Relaxed structures: V3AsN

In V3AsN, one N atom in 6 was replaced by C, O or P. All runs used one cell of 30 atoms, in which the atoms and the lattice relaxed.

V3AsN (Cmcm), relaxed in r2SCAN:
{"group": "Cmcm", "cell": {"a": 3.137, "b": 10.021, "c": 7.527}, "sites": [["As", "4c", 0, 0.2586, 0.75], ["N", "4a", 0, 0, 0], ["V", "4c", 0, 0.0394, 0.25], ["V", "8f", 0, 0.3765, 0.0494]]}

V3AsN (Cmcm), relaxed in HSE06:
{"group": "Cmcm", "cell": {"a": 3.135, "b": 9.911, "c": 7.456}, "sites": [["As", "4c", 0, 0.2583, 0.75], ["N", "4a", 0, 0, 0], ["V", "4c", 0, 0.0381, 0.25], ["V", "8f", 0, 0.3774, 0.0488]]}

C substituting for N in V3AsN (Cmcm), 1 in 6, relaxed in r2SCAN:
{"group": "C2/m", "cell": {"a": 10.017, "b": 9.414, "c": 7.547, "beta": 90.12}, "sites": [["As", "4i", 0.2394, 0.5, 0.7476], ["As", "8j", 0.2426, 0.166, 0.7505], ["C", "2a", 0, 0, 0], ["N", "2c", 0, 0, 0.5], ["N", "4g", 0, 0.3264, 0], ["N", "4h", 0, 0.3341, 0.5], ["V", "4i", 0.0422, 0, 0.7469], ["V", "4i", 0.119, 0.5, 0.0476], ["V", "4i", 0.1236, 0.5, 0.4496], ["V", "8j", 0.0391, 0.332, 0.7509], ["V", "8j", 0.1232, 0.1676, 0.45], ["V", "8j", 0.1272, 0.1622, 0.0504]]}

C substituting for N in V3AsN (Cmcm), 1 in 6, relaxed in PBEsol:
{"group": "C2/m", "cell": {"a": 10.041, "b": 9.207, "c": 7.529, "beta": 90.01}, "sites": [["As", "4i", 0.24, 0.5, 0.2507], ["As", "8j", 0.2423, 0.1665, 0.2499], ["C", "2a", 0, 0, 0], ["N", "2c", 0, 0, 0.5], ["N", "4g", 0, 0.3294, 0], ["N", "4h", 0, 0.3331, 0.5], ["V", "4i", 0.0434, 0, 0.2528], ["V", "4i", 0.1221, 0.5, 0.9525], ["V", "4i", 0.1246, 0.5, 0.5482], ["V", "8j", 0.0398, 0.3325, 0.2497], ["V", "8j", 0.1249, 0.1666, 0.5487], ["V", "8j", 0.1269, 0.1642, 0.9514]]}

C substituting for N in V3AsN (Cmcm), 1 in 6, relaxed in HSE06:
{"group": "C2/m", "cell": {"a": 9.882, "b": 9.417, "c": 7.484, "beta": 90.45}, "sites": [["As", "4i", 0.2435, 0.5, 0.743], ["As", "8j", 0.2422, 0.1671, 0.7517], ["C", "2a", 0, 0, 0], ["N", "2c", 0, 0, 0.5], ["N", "4g", 0, 0.3236, 0], ["N", "4h", 0, 0.3432, 0.5], ["V", "4i", 0.0413, 0, 0.7456], ["V", "4i", 0.1175, 0.5, 0.0438], ["V", "4i", 0.1297, 0.5, 0.4472], ["V", "8j", 0.0391, 0.3332, 0.7523], ["V", "8j", 0.1183, 0.1736, 0.4513], ["V", "8j", 0.1285, 0.1605, 0.0493]]}

O substituting for N in V3AsN (Cmcm), 1 in 6, relaxed in r2SCAN:
{"group": "C2/m", "cell": {"a": 9.94, "b": 9.488, "c": 7.53, "beta": 90.14}, "sites": [["As", "4i", 0.2481, 0.5, 0.7534], ["As", "8j", 0.2402, 0.168, 0.7483], ["N", "2c", 0, 0, 0.5], ["N", "4g", 0, 0.3442, 0], ["N", "4h", 0, 0.3348, 0.5], ["O", "2a", 0, 0, 0], ["V", "4i", 0.0408, 0, 0.7493], ["V", "4i", 0.1253, 0.5, 0.4535], ["V", "4i", 0.1322, 0.5, 0.0505], ["V", "8j", 0.041, 0.336, 0.7495], ["V", "8j", 0.1206, 0.1776, 0.0495], ["V", "8j", 0.1225, 0.1676, 0.4512]]}

O substituting for N in V3AsN (Cmcm), 1 in 6, relaxed in PBEsol:
{"group": "C2/m", "cell": {"a": 9.986, "b": 9.268, "c": 7.506, "beta": 90.12}, "sites": [["As", "4i", 0.2479, 0.5, 0.7525], ["As", "8j", 0.2398, 0.1667, 0.7489], ["N", "2c", 0, 0, 0.5], ["N", "4g", 0, 0.342, 0], ["N", "4h", 0, 0.3354, 0.5], ["O", "2a", 0, 0, 0], ["V", "4i", 0.0384, 0, 0.7495], ["V", "4i", 0.1267, 0.5, 0.4539], ["V", "4i", 0.1308, 0.5, 0.0484], ["V", "8j", 0.0428, 0.3355, 0.7498], ["V", "8j", 0.1236, 0.1771, 0.0489], ["V", "8j", 0.124, 0.1687, 0.452]]}

O substituting for N in V3AsN (Cmcm), 1 in 6, relaxed in HSE06:
{"group": "C2/m", "cell": {"a": 9.722, "b": 9.647, "c": 7.462, "beta": 90.03}, "sites": [["As", "4i", 0.2494, 0.5, 0.7542], ["As", "8j", 0.2425, 0.1687, 0.7459], ["N", "2c", 0, 0, 0.5], ["N", "4g", 0, 0.346, 0], ["N", "4h", 0, 0.3327, 0.5], ["O", "2a", 0, 0, 0], ["V", "4i", 0.044, 0, 0.7508], ["V", "4i", 0.1173, 0.5, 0.4561], ["V", "4i", 0.1343, 0.5, 0.0522], ["V", "8j", 0.0408, 0.3369, 0.7503], ["V", "8j", 0.117, 0.1656, 0.453], ["V", "8j", 0.1178, 0.178, 0.0483]]}

P substituting for N in V3AsN (Cmcm), 1 in 6, relaxed in r2SCAN:
{"group": "C2/m", "cell": {"a": 10.096, "b": 9.603, "c": 7.584, "beta": 90.7}, "sites": [["As", "4i", 0.2487, 0, 0.7507], ["As", "8j", 0.2395, 0.1711, 0.2553], ["N", "2c", 0, 0, 0.5], ["N", "4g", 0, 0.3443, 0], ["N", "4h", 0, 0.3436, 0.5], ["P", "2a", 0, 0, 0], ["V", "4i", 0.0658, 0, 0.2728], ["V", "4i", 0.1295, 0.5, 0.9525], ["V", "4i", 0.1321, 0.5, 0.5434], ["V", "8j", 0.0443, 0.34, 0.2511], ["V", "8j", 0.1192, 0.1769, 0.5517], ["V", "8j", 0.1292, 0.1892, 0.9463]]}

P substituting for N in V3AsN (Cmcm), 1 in 6, relaxed in PBEsol:
{"group": "C2/m", "cell": {"a": 10.056, "b": 9.464, "c": 7.563, "beta": 90.69}, "sites": [["As", "4i", 0.2474, 0, 0.7521], ["As", "8j", 0.2401, 0.1714, 0.2552], ["N", "2c", 0, 0, 0.5], ["N", "4g", 0, 0.3444, 0], ["N", "4h", 0, 0.3421, 0.5], ["P", "2a", 0, 0, 0], ["V", "4i", 0.0661, 0, 0.2726], ["V", "4i", 0.13, 0.5, 0.9533], ["V", "4i", 0.1319, 0.5, 0.5422], ["V", "8j", 0.0448, 0.3405, 0.2513], ["V", "8j", 0.1209, 0.1761, 0.5509], ["V", "8j", 0.1298, 0.1901, 0.9482]]}
